Computed properties of LaBiCu2O4 (P-3m1)

This crystal was derived from LaYCu2O4 (P-3m1) by replacing Y by Bi.

Method
We optimised the atoms and lattice with plane-wave HSE06 in VASP, keeping the symmetry. For comparison we relaxed it with r2SCAN (VASP) and the machine-learned potential SevenNet-l3i5.

Computing times, on virtual CPUs of a shared Intel Xeon server
Method | k-points | One run
HSE06 (VASP) | 4×4×1 | 6.3 min on 2 CPUs
r2SCAN (VASP) | 8×8×2 | 4.8 min on 2 CPUs
DSH (VASP) | 4×4×1 | 4.6 min on 2 CPUs
SevenNet-l3i5 | n/a | under 1 s on 1 CPU
One run is the wall time to compute the 8-atom cell from scratch, at fixed geometry with those k-points, plus any analysis of its bands, orbitals and charges, which differs between methods. One run of DSH (VASP) leaves out the run for its permittivity. Semilocal runs correct the energies, forces and stresses of HSE06 (VASP) for a coarse k-mesh, and a single run's time leaves them out.

A machine-learned potential finds that this structure, once disturbed, distorts and gains at least 8 meV per atom. Spin-orbit coupling is left out of the properties listed below, though the crystal holds Bi. The HSE06 k-mesh is coarse, which can put its gap about 0.1 eV off.

Structure
The crystal is trigonal (P-3m1). Its primitive cell in POSCAR format:
LaBiCu2O4
1.0
3.7733 0 0
-1.8866 3.2678 0
0 0 11.4499
O Cu Bi La
4 2 1 1
Direct
0.3333 0.6667 0.0925
0.6667 0.3333 0.9075
0.3333 0.6667 0.4098
0.6667 0.3333 0.5902
0.3333 0.6667 0.2509
0.6667 0.3333 0.7491
0 0 0.5
0 0 0

Properties
Property | HSE06 | r2SCAN | SevenNet-l3i5
Band gap (eV) | 2.25 | 1.33 | n/a
Formation energy (eV/atom) | −1.658 | −1.725 | −1.600
Volume per atom (Å³) | 17.65 | 17.70 | 18.05
Bulk modulus (GPa) | 102 | 110 | 107
Harmonic-mean electron mass (m_e) | n/a | 0.891 | n/a

In HSE06 the gap is indirect. The hybrid DSH in the program VASP disagrees on the band gap, giving 2.97 eV. SCAN in the program VASP has no result, as its relaxation didn't settle in 14 steps.

Stability
At 0 K, PBEsol in the program VASP finds no imaginary vibration at the zone centre, though GAM in the program VASP finds it unstable, with imaginary vibration at the zone centre (down to 31i cm⁻¹).